Relaxed structures: HfRuNiSi2

Films of HfRuNiSi2 with (100) faces were cut to different thicknesses. Each has the bulk's composition, and bare surfaces. The in-plane lattice was held at the bulk's, and all atoms relaxed.

The (100) surface of HfRuNiSi2 (I-4m2), 3.8 Å film, relaxed in r2SCAN:
10
Lattice="3.8005 0 0 0 9.8697 0 0 0 14.8926" pbc="T T F"
Si 1.9 1.027 5.77
Ru 0 2.336 6.023
Si 1.9 8.482 6.741
Ni 0 7.441 7.168
Hf 1.9 5.389 7.253
Hf 0 0.454 7.64
Ni 1.9 2.506 7.725
Si 0 3.548 8.151
Ru 1.9 7.271 8.869
Si 0 5.961 9.123

The (100) surface of HfRuNiSi2 (I-4m2), 3.8 Å film, relaxed in PBEsol:
10
Lattice="3.7852 0 0 0 9.856 0 0 0 14.8926" pbc="T T F"
Si 1.893 1.058 5.801
Ru 0 2.369 6.098
Si 1.893 8.472 6.669
Ni 0 7.402 7.088
Hf 1.893 5.339 7.248
Hf 0 0.411 7.645
Ni 1.893 2.474 7.804
Si 0 3.544 8.224
Ru 1.893 7.297 8.794
Si 0 5.986 9.092

The (100) surface of HfRuNiSi2 (I-4m2), 5.7 Å film, relaxed in r2SCAN:
15
Lattice="3.8005 0 0 0 9.8697 0 0 0 16.7852" pbc="T T F"
Si 1.9 1.175 6.361
Si 1.9 8.661 6.368
Ru 0 2.511 6.464
Ni 0 7.483 6.59
Hf 1.9 4.839 6.823
Hf 0 0.102 8.393
Ni 1.9 2.366 8.393
Si 0 3.689 8.393
Si 0 6.126 8.393
Ru 1.9 7.468 8.393
Hf 1.9 4.839 9.963
Ni 0 7.483 10.195
Ru 0 2.511 10.321
Si 1.9 1.175 10.424
Si 1.9 8.661 10.417

The (100) surface of HfRuNiSi2 (I-4m2), 5.7 Å film, relaxed in PBEsol:
15
Lattice="3.7852 0 0 0 9.856 0 0 0 16.7852" pbc="T T F"
Si 1.893 1.172 6.371
Si 1.893 8.652 6.365
Ru 0 2.518 6.464
Ni 0 7.466 6.595
Hf 1.893 4.833 6.82
Hf 0 0.08 8.393
Ni 1.893 2.366 8.393
Si 0 3.687 8.393
Si 0 6.111 8.393
Ru 1.893 7.466 8.393
Hf 1.893 4.833 9.965
Ni 0 7.466 10.191
Ru 0 2.518 10.321
Si 1.893 1.172 10.414
Si 1.893 8.652 10.42

The (100) surface of HfRuNiSi2 (I-4m2), 7.6 Å film, relaxed in r2SCAN:
20
Lattice="3.8005 0 0 0 9.8697 0 0 0 18.6778" pbc="T T F"
Si 1.9 8.701 6.327
Si 1.9 1.215 6.371
Ru 0 2.581 6.508
Ni 0 7.554 6.565
Hf 1.9 4.713 6.836
Hf 0 0.048 8.263
Ru 1.9 7.384 8.309
Ni 1.9 2.415 8.408
Si 0 6.071 8.35
Si 0 3.732 8.505
Si 1.9 8.667 10.173
Si 1.9 1.136 10.328
Ni 0 7.35 10.269
Ru 0 2.449 10.369
Hf 1.9 4.983 10.415
Hf 0 9.648 11.842
Ni 1.9 2.619 12.113
Ru 1.9 7.516 12.17
Si 0 6.15 12.307
Si 0 3.766 12.351

The (100) surface of HfRuNiSi2 (I-4m2), 7.6 Å film, relaxed in PBEsol:
20
Lattice="3.7852 0 0 0 9.856 0 0 0 18.6778" pbc="T T F"
Si 1.893 8.686 6.325
Si 1.893 1.211 6.378
Ru 0 2.58 6.518
Ni 0 7.52 6.566
Hf 1.893 4.719 6.834
Hf 0 0.046 8.275
Ru 1.893 7.383 8.31
Ni 1.893 2.413 8.41
Si 0 6.06 8.362
Si 0 3.735 8.507
Si 1.893 8.663 10.171
Si 1.893 1.132 10.315
Ni 0 7.341 10.268
Ru 0 2.455 10.368
Hf 1.893 4.974 10.402
Hf 0 9.647 11.844
Ni 1.893 2.592 12.111
Ru 1.893 7.508 12.159
Si 0 6.139 12.3
Si 0 3.758 12.352
